Relaxed structures from a DFT study of Ag on Ga's site in GaN (P63mc)

They can include metastable forms, forms that only their symmetry keeps from distorting, and reference structures, such as a clean host or a free molecule. Many lattices were held, and may come from another functional.

A supercell with the defect (1 Ag, 35 Ga and 36 N atoms, charge -2), relaxed in r2SCAN:
72
Lattice="9.567 0 0 4.7835 8.2853 0 0 0 10.3854" pbc="T T T"
Ag 9.57 1.843 0.119
N 9.564 7.362 1.95
N 3.187 1.836 1.96
N 6.374 1.837 1.96
N 4.781 4.6 1.955
N 7.972 4.602 1.96
N 11.157 4.602 1.96
N 6.378 7.362 1.96
N 12.751 7.363 1.96
N 9.564 1.839 2.326
Ga 1.596 0.916 2.624
Ga 4.781 0.919 2.583
Ga 7.965 0.916 2.624
Ga 3.18 3.676 2.584
Ga 6.382 3.676 2.584
Ga 9.564 3.685 2.625
Ga 4.781 6.449 2.584
Ga 7.97 6.442 2.583
Ga 11.159 6.442 2.583
N 4.786 0.918 4.543
N 3.195 3.686 4.542
N 6.378 3.686 4.542
N 4.786 6.443 4.543
N 7.979 6.449 4.543
N 11.16 6.449 4.543
N 1.631 0.903 4.595
N 7.941 0.903 4.595
N 9.57 3.724 4.595
Ga 9.57 1.844 5.147
Ga 3.203 1.845 5.2
Ga 6.369 1.845 5.2
Ga 4.786 4.605 5.192
Ga 7.969 4.615 5.2
Ga 11.171 4.615 5.2
Ga 6.385 7.357 5.2
Ga 9.57 7.367 5.201
Ga 12.754 7.357 5.2
N 9.564 1.838 7.114
N 3.204 1.852 7.134
N 6.358 1.851 7.134
N 4.781 4.6 7.147
N 7.95 4.609 7.134
N 11.179 4.609 7.134
N 6.373 7.34 7.134
N 12.756 7.34 7.134
N 9.564 7.362 7.158
Ga 1.595 0.916 7.779
Ga 4.781 0.925 7.82
Ga 7.967 0.916 7.779
Ga 3.184 3.679 7.796
Ga 6.377 3.679 7.796
Ga 9.564 3.684 7.779
Ga 4.781 6.444 7.796
Ga 7.964 6.438 7.82
Ga 11.165 6.438 7.82
N 1.794 0.809 9.636
N 7.779 0.81 9.636
N 9.57 3.911 9.637
N 3.196 3.687 9.749
N 6.376 3.687 9.749
N 4.786 6.441 9.749
N 4.786 0.935 9.763
N 7.965 6.44 9.763
N 11.175 6.44 9.763
Ga 3.172 1.83 10.373
Ga 6.4 1.831 10.373
Ga 4.786 4.605 10.379
Ga 7.997 4.595 10.373
Ga 11.143 4.595 10.373
Ga 6.382 7.39 10.373
Ga 9.57 7.367 10.363
Ga 12.757 7.39 10.373

A supercell with the defect (1 Ag, 95 Ga and 96 N atoms, charge -2), relaxed in r2SCAN:
192
Lattice="12.756 0 0 6.378 11.047 0 0 0 15.5782" pbc="T T T"
Ga 6.379 1.843 0.004
Ga 4.779 4.601 -0.001
Ga 7.978 4.601 -0.001
Ga 6.379 7.371 -0.001
Ga 9.566 7.365 0.004
Ga 15.947 7.365 0.004
Ag 12.757 1.842 0.093
N 3.195 1.839 1.962
N 6.377 1.844 1.966
N 9.56 1.839 1.962
N 4.782 4.602 1.961
N 7.973 4.602 1.961
N 11.159 4.609 1.962
N 14.351 4.609 1.962
N 6.377 7.365 1.961
N 9.564 7.363 1.966
N 12.755 7.364 1.957
N 15.947 7.363 1.966
N 7.977 10.121 1.962
N 11.16 10.126 1.957
N 14.35 10.126 1.957
N 17.534 10.121 1.962
N 12.755 1.841 2.316
Ga 1.598 0.918 2.617
Ga 4.78 0.922 2.592
Ga 7.974 0.922 2.592
Ga 11.157 0.918 2.617
Ga 3.178 3.676 2.591
Ga 6.377 3.682 2.594
Ga 9.577 3.676 2.591
Ga 12.755 3.686 2.617
Ga 4.783 6.443 2.594
Ga 7.971 6.443 2.594
Ga 11.16 6.441 2.592
Ga 14.35 6.441 2.592
Ga 6.377 9.217 2.591
Ga 9.563 9.206 2.592
Ga 12.755 9.205 2.585
Ga 15.947 9.206 2.592
N 12.757 9.206 4.549
N 1.629 0.901 4.599
N 4.79 0.92 4.556
N 7.967 0.92 4.556
N 11.128 0.901 4.599
N 3.19 3.683 4.558
N 6.379 3.684 4.555
N 9.567 3.683 4.558
N 12.757 3.722 4.599
N 4.785 6.444 4.555
N 7.972 6.444 4.555
N 11.16 6.45 4.556
N 14.353 6.45 4.556
N 6.379 9.206 4.558
N 9.572 9.202 4.556
N 15.942 9.202 4.556
Ga 12.757 1.842 5.131
Ga 3.197 1.84 5.202
Ga 6.379 1.841 5.19
Ga 9.56 1.84 5.202
Ga 4.783 4.603 5.189
Ga 7.974 4.603 5.189
Ga 11.16 4.611 5.202
Ga 14.353 4.611 5.202
Ga 6.379 7.366 5.189
Ga 9.568 7.366 5.19
Ga 12.757 7.366 5.188
Ga 15.945 7.366 5.19
Ga 7.978 10.121 5.202
Ga 11.163 10.127 5.188
Ga 14.35 10.127 5.188
Ga 17.535 10.121 5.202
N 6.377 1.842 7.148
N 12.755 1.841 7.124
N 4.787 4.605 7.146
N 7.968 4.605 7.146
N 6.377 7.36 7.146
N 9.565 7.363 7.148
N 12.755 7.366 7.147
N 15.945 7.363 7.148
N 11.163 10.125 7.147
N 14.348 10.125 7.147
N 3.197 1.844 7.158
N 9.558 1.844 7.158
N 11.154 4.608 7.158
N 14.357 4.608 7.158
N 7.973 10.117 7.158
N 17.537 10.117 7.158
Ga 1.588 0.923 7.774
Ga 4.785 0.919 7.792
Ga 7.969 0.919 7.792
Ga 11.166 0.923 7.774
Ga 3.193 3.684 7.789
Ga 6.377 3.682 7.791
Ga 9.562 3.684 7.789
Ga 12.755 3.675 7.774
Ga 4.783 6.444 7.791
Ga 7.972 6.444 7.791
Ga 11.161 6.447 7.792
Ga 14.35 6.447 7.792
Ga 6.377 9.2 7.789
Ga 9.569 9.204 7.792
Ga 12.755 9.205 7.794
Ga 15.942 9.204 7.792
N 1.596 0.92 9.729
N 4.789 0.917 9.742
N 7.968 0.917 9.742
N 11.161 0.92 9.729
N 3.196 3.687 9.734
N 6.379 3.683 9.745
N 9.561 3.687 9.734
N 12.757 3.684 9.729
N 4.784 6.445 9.745
N 7.973 6.445 9.745
N 11.163 6.451 9.742
N 14.35 6.451 9.742
N 6.379 9.199 9.734
N 9.574 9.204 9.742
N 12.757 9.206 9.749
N 15.94 9.204 9.742
Ga 3.191 1.844 10.376
Ga 6.379 1.84 10.395
Ga 9.566 1.844 10.376
Ga 12.757 1.842 10.385
Ga 4.784 4.603 10.393
Ga 7.974 4.603 10.393
Ga 11.16 4.604 10.376
Ga 14.353 4.604 10.376
Ga 6.379 7.366 10.393
Ga 9.569 7.366 10.395
Ga 12.757 7.364 10.397
Ga 15.944 7.366 10.395
Ga 7.972 10.125 10.376
Ga 11.161 10.127 10.397
Ga 14.352 10.127 10.397
Ga 17.541 10.125 10.376
N 6.377 1.841 12.342
N 12.755 1.841 12.324
N 3.201 1.851 12.311
N 9.554 1.851 12.311
N 4.786 4.604 12.343
N 7.968 4.604 12.343
N 11.146 4.608 12.311
N 14.365 4.608 12.311
N 6.377 7.36 12.343
N 9.566 7.364 12.342
N 12.755 7.362 12.348
N 15.944 7.364 12.342
N 7.969 10.11 12.311
N 11.159 10.127 12.348
N 14.352 10.127 12.348
N 17.541 10.11 12.311
Ga 1.602 0.915 12.981
Ga 4.774 0.927 12.997
Ga 7.98 0.927 12.997
Ga 11.152 0.915 12.981
Ga 3.182 3.678 12.981
Ga 6.377 3.68 12.989
Ga 9.573 3.678 12.981
Ga 12.755 3.692 12.981
Ga 4.781 6.444 12.989
Ga 7.973 6.444 12.989
Ga 11.159 6.433 12.997
Ga 14.351 6.433 12.997
Ga 6.377 9.213 12.981
Ga 9.556 9.209 12.997
Ga 12.755 9.205 12.995
Ga 15.954 9.209 12.997
N 1.815 0.794 14.834
N 10.942 0.794 14.834
N 12.757 3.937 14.834
N 4.816 0.928 14.945
N 7.942 0.928 14.945
N 3.196 3.687 14.935
N 6.379 3.688 14.944
N 9.561 3.687 14.935
N 4.789 6.442 14.944
N 7.969 6.442 14.944
N 11.141 6.469 14.945
N 14.373 6.469 14.945
N 6.379 9.199 14.935
N 9.578 9.176 14.945
N 12.757 9.206 14.946
N 15.936 9.176 14.945
Ga 3.181 1.831 15.57
Ga 9.576 1.831 15.57
Ga 11.176 4.602 15.57
Ga 14.338 4.602 15.57
Ga 12.757 7.355 15.568
Ga 7.978 10.14 15.57
Ga 11.154 10.132 15.568
Ga 14.36 10.132 15.568
Ga 17.535 10.14 15.57

A supercell with the defect (1 Ag, 35 Ga and 36 N atoms, charge -2), relaxed in HSE06 with r2SCAN's correction to the forces for the k-mesh:
72
Lattice="9.5511 0 0 4.7755 8.2715 0 0 0 10.3603" pbc="T T T"
Ag 9.551 1.84 0.104
N 9.548 7.35 1.947
N 3.182 1.833 1.957
N 6.364 1.834 1.957
N 4.773 4.593 1.952
N 7.958 4.595 1.957
N 11.139 4.595 1.957
N 6.367 7.35 1.957
N 12.73 7.35 1.957
N 9.549 1.836 2.315
Ga 1.592 0.916 2.617
Ga 4.773 0.917 2.576
Ga 7.955 0.916 2.617
Ga 3.175 3.67 2.577
Ga 6.372 3.67 2.577
Ga 9.549 3.677 2.617
Ga 4.773 6.439 2.577
Ga 7.956 6.431 2.576
Ga 11.141 6.431 2.576
N 4.778 0.917 4.534
N 3.189 3.68 4.533
N 6.367 3.68 4.533
N 4.779 6.432 4.533
N 7.966 6.438 4.534
N 11.142 6.438 4.534
N 1.628 0.902 4.585
N 7.929 0.902 4.585
N 9.554 3.717 4.586
Ga 9.554 1.841 5.135
Ga 3.197 1.841 5.187
Ga 6.359 1.841 5.187
Ga 4.778 4.597 5.179
Ga 7.956 4.607 5.187
Ga 11.152 4.607 5.187
Ga 6.374 7.345 5.187
Ga 12.733 7.345 5.187
Ga 9.553 7.355 5.187
N 3.199 1.849 7.117
N 6.347 1.849 7.117
N 9.549 1.835 7.099
N 4.773 4.593 7.131
N 7.936 4.602 7.118
N 11.161 4.602 7.117
N 6.362 7.328 7.118
N 9.548 7.35 7.141
N 12.735 7.328 7.117
Ga 1.593 0.915 7.762
Ga 4.773 0.924 7.8
Ga 7.953 0.915 7.761
Ga 3.179 3.673 7.777
Ga 6.367 3.673 7.777
Ga 9.549 3.678 7.761
Ga 4.773 6.433 7.777
Ga 7.951 6.428 7.8
Ga 11.147 6.428 7.8
N 1.793 0.806 9.615
N 7.762 0.805 9.614
N 9.554 3.909 9.614
N 4.778 0.933 9.739
N 3.191 3.681 9.726
N 6.366 3.681 9.726
N 4.778 6.43 9.726
N 7.952 6.43 9.74
N 11.155 6.43 9.739
Ga 3.168 1.826 10.347
Ga 6.388 1.826 10.347
Ga 7.983 4.589 10.347
Ga 11.124 4.589 10.347
Ga 6.373 7.378 10.347
Ga 9.553 7.355 10.337
Ga 12.734 7.377 10.347
Ga 4.778 4.597 10.353

A supercell with the defect (1 Ag, 35 Ga and 36 N atoms, charge -2), relaxed in PBEsol with r2SCAN's correction to the forces for the k-mesh:
72
Lattice="9.5416 0 0 4.7708 8.2633 0 0 0 10.3637" pbc="T T T"
Ag 9.548 1.84 0.119
N 9.539 7.342 1.946
N 3.179 1.831 1.955
N 6.357 1.831 1.955
N 4.768 4.588 1.951
N 7.95 4.59 1.955
N 11.128 4.59 1.956
N 6.36 7.342 1.955
N 12.717 7.343 1.955
N 9.538 1.834 2.306
Ga 1.592 0.913 2.616
Ga 4.768 0.916 2.578
Ga 7.944 0.913 2.616
Ga 3.171 3.666 2.579
Ga 6.365 3.666 2.579
Ga 9.539 3.675 2.616
Ga 4.768 6.432 2.579
Ga 7.948 6.425 2.578
Ga 11.129 6.425 2.578
N 4.774 0.916 4.533
N 3.186 3.677 4.533
N 6.361 3.677 4.533
N 4.774 6.426 4.533
N 7.958 6.432 4.533
N 11.131 6.432 4.533
N 1.626 0.902 4.583
N 7.921 0.902 4.583
N 9.545 3.714 4.583
Ga 9.544 1.839 5.135
Ga 3.194 1.84 5.19
Ga 6.353 1.84 5.19
Ga 4.774 4.593 5.182
Ga 7.948 4.603 5.19
Ga 11.141 4.603 5.19
Ga 6.368 7.338 5.19
Ga 9.544 7.348 5.191
Ga 12.72 7.338 5.19
N 3.195 1.846 7.12
N 6.341 1.846 7.12
N 9.539 1.833 7.096
N 4.768 4.588 7.132
N 7.929 4.596 7.12
N 11.148 4.597 7.12
N 6.356 7.321 7.12
N 9.539 7.342 7.143
N 12.722 7.321 7.12
Ga 1.589 0.915 7.763
Ga 4.768 0.923 7.805
Ga 7.947 0.915 7.764
Ga 3.176 3.669 7.781
Ga 6.36 3.669 7.781
Ga 9.539 3.672 7.763
Ga 4.768 6.426 7.781
Ga 7.943 6.421 7.805
Ga 11.135 6.421 7.805
N 1.778 0.813 9.62
N 7.772 0.815 9.62
N 9.544 3.888 9.62
N 4.774 0.933 9.743
N 3.188 3.677 9.728
N 6.359 3.678 9.728
N 4.774 6.424 9.728
N 7.944 6.423 9.743
N 11.146 6.423 9.743
Ga 9.544 7.348 10.342
Ga 3.161 1.826 10.353
Ga 6.386 1.827 10.352
Ga 4.773 4.593 10.358
Ga 7.976 4.58 10.352
Ga 11.113 4.58 10.353
Ga 6.363 7.373 10.353
Ga 12.726 7.373 10.352
